Relaxed structures: RuCl2Br

One point defect at a time was put into RuCl2Br: Cl vacancy (site 1 of 2); Ru vacancy. The perfect cell has 32 atoms. Its lattice was held, and the atoms relaxed.

RuCl2Br (Cc), relaxed in r2SCAN+D3(BJ):
{"group": "Cc", "cell": {"a": 7.309, "b": 11.07, "c": 5.704, "beta": 120.4}, "sites": [["Br", "4a", 0.2755, 0.0943, 0.4303], ["Cl", "4a", 0.2417, 0.4135, 0.5843], ["Cl", "4a", 0.4974, 0.3305, 0.2482], ["Ru", "4a", 0.4998, 0.4998, 0.5009]]}

RuCl2Br (Cc), relaxed in rVV10:
{"group": "Cc", "cell": {"a": 7.293, "b": 10.92, "c": 5.819, "beta": 121.26}, "sites": [["Br", "4a", 0.2825, 0.0968, 0.4355], ["Cl", "4a", 0.2348, 0.411, 0.5795], ["Cl", "4a", 0.4976, 0.3259, 0.2481], ["Ru", "4a", 0.4994, 0.4997, 0.5007]]}

A neutral Cl vacancy (site 1 of 2) in RuCl2Br (Cc), 32-atom cell, relaxed in r2SCAN+D3(BJ):
31
Lattice="6.4793 -5.5349 -5.0015 -6.4793 -5.5349 5.0015 -1.659 0 -9.8195" pbc="T T T"
Ru 3.425 -5.55 -12.314
Cl 1.294 -6.49 -11.898
Cl 2.719 -3.654 -11.115
Ru 2.005 -5.522 -9.864
Ru -1.64 -0.012 -9.799
Cl -0.126 -4.578 -9.432
Cl 1.281 -7.397 -8.63
Cl -2.369 -1.887 -8.579
Br 2.782 -4.449 -7.753
Br -0.802 -10.084 -7.687
Ru 0.579 -5.524 -7.386
Cl -1.541 -6.489 -6.928
Cl -0.156 -3.651 -6.154
Br 1.365 -6.537 -5.263
Br -5.916 -6.609 -5.215
Br -2.266 -1.052 -5.204
Ru -0.863 -5.513 -4.885
Cl -3.009 -4.574 -4.469
Cl 4.388 -4.578 -4.536
Cl -1.603 -7.416 -3.687
Br -0.073 -4.459 -2.766
Ru -2.201 -5.508 -2.463
Cl -0.702 -0.932 -2.041
Cl 0.741 -9.215 -1.23
Cl -2.985 -3.691 -1.206
Br -1.497 -6.595 -0.365
Ru -3.664 -5.509 0.106
Cl -5.788 -4.567 0.47
Cl -4.422 -7.438 1.212
Br -2.825 -4.502 2.108
Ru -5.054 -5.542 2.502

A neutral Cl vacancy (site 1 of 2) in RuCl2Br (Cc), 32-atom cell, relaxed in rVV10:
31
Lattice="6.5308 -5.4598 -5.1501 -6.5308 -5.4598 5.1501 -1.5183 0 -9.9118" pbc="T T T"
Ru 3.556 -5.48 -12.51
Cl 1.395 -6.441 -12.092
Cl 2.842 -3.554 -11.295
Ru 2.122 -5.457 -10.031
Ru -1.526 -0.015 -9.902
Cl -0.042 -4.497 -9.572
Cl 1.39 -7.358 -8.766
Cl -2.262 -1.912 -8.653
Br 2.898 -4.372 -7.877
Br -0.684 -9.932 -7.749
Br -4.323 -4.405 -7.67
Ru 0.664 -5.466 -7.495
Cl -1.483 -6.443 -6.981
Cl -0.082 -3.578 -6.224
Br 1.454 -6.482 -5.33
Br -5.813 -6.542 -5.181
Br -2.164 -1.077 -5.222
Ru -0.807 -5.444 -4.892
Cl 4.381 -4.488 -4.681
Cl -2.992 -4.502 -4.456
Cl -1.563 -7.366 -3.662
Br 0.04 -4.356 -2.793
Ru -2.136 -5.414 -2.406
Cl -0.698 -0.936 -2.107
Cl 0.746 -9.055 -1.27
Cl -2.891 -3.561 -1.144
Br -1.397 -6.5 -0.288
Ru -3.599 -5.409 0.15
Cl -5.783 -4.48 0.491
Cl -4.409 -7.379 1.244
Ru -5.054 -5.463 2.567

A neutral Ru vacancy in RuCl2Br (Cc), 32-atom cell, relaxed in r2SCAN+D3(BJ):
31
Lattice="6.4793 -5.5349 -5.0015 -6.4793 -5.5349 5.0015 -1.659 0 -9.8195" pbc="T T T"
Ru 3.481 -5.542 -12.545
Cl 1.327 -6.447 -11.858
Cl 2.712 -3.721 -11.109
Br 4.192 -6.545 -10.304
Ru 1.982 -5.533 -9.775
Cl -0.12 -4.542 -9.403
Cl 1.302 -7.456 -8.625
Cl -2.443 -1.877 -8.649
Br -0.882 -10.078 -7.885
Br 2.872 -4.498 -7.727
Ru 0.66 -5.545 -7.422
Cl -1.47 -6.496 -6.943
Cl -0.079 -3.687 -6.157
Br 1.415 -6.573 -5.283
Br -6.077 -6.486 -5.118
Ru -0.795 -5.541 -4.885
Cl 4.253 -4.57 -4.554
Cl -2.924 -4.606 -4.43
Cl -1.529 -7.395 -3.631
Br -0.035 -4.502 -2.77
Ru -2.259 -5.543 -2.347
Cl -0.75 -0.977 -2.11
Cl -4.376 -6.518 -2.005
Cl 0.594 -9.172 -1.283
Cl -2.947 -3.624 -1.201
Br -1.413 -6.608 -0.285
Ru -3.609 -5.529 -0.013
Cl -5.74 -4.619 0.487
Cl -4.374 -7.329 1.312
Br -2.929 -4.507 2.154
Ru -5.221 -5.516 2.696

A neutral Ru vacancy in RuCl2Br (Cc), 32-atom cell, relaxed in rVV10:
31
Lattice="6.5308 -5.4598 -5.1501 -6.5308 -5.4598 5.1501 -1.5183 0 -9.9118" pbc="T T T"
Ru 3.634 -5.453 -12.719
Cl 1.448 -6.393 -12.045
Cl 2.853 -3.6 -11.273
Ru 2.127 -5.456 -9.941
Cl -0.018 -4.458 -9.539
Cl 1.428 -7.401 -8.751
Cl -2.313 -1.888 -8.709
Br -0.741 -9.886 -7.93
Br 3.006 -4.424 -7.832
Ru 0.753 -5.476 -7.514
Cl -1.413 -6.443 -7.031
Cl -0.005 -3.591 -6.231
Br 1.511 -6.519 -5.338
Br -2.158 -1.023 -5.307
Br -5.945 -6.438 -5.075
Ru -0.737 -5.471 -4.936
Cl 4.252 -4.467 -4.673
Cl -2.9 -4.521 -4.471
Cl -1.481 -7.353 -3.663
Br 0.037 -4.415 -2.787
Ru -2.219 -5.473 -2.357
Cl -0.744 -0.987 -2.156
Cl -4.375 -6.455 -1.981
Cl 0.633 -8.993 -1.31
Cl -2.914 -3.535 -1.168
Br -1.377 -6.551 -0.249
Ru -3.611 -5.456 0.062
Cl -5.769 -4.52 0.548
Cl -4.38 -7.292 1.39
Br -2.899 -4.415 2.25
Ru -5.225 -5.441 2.783
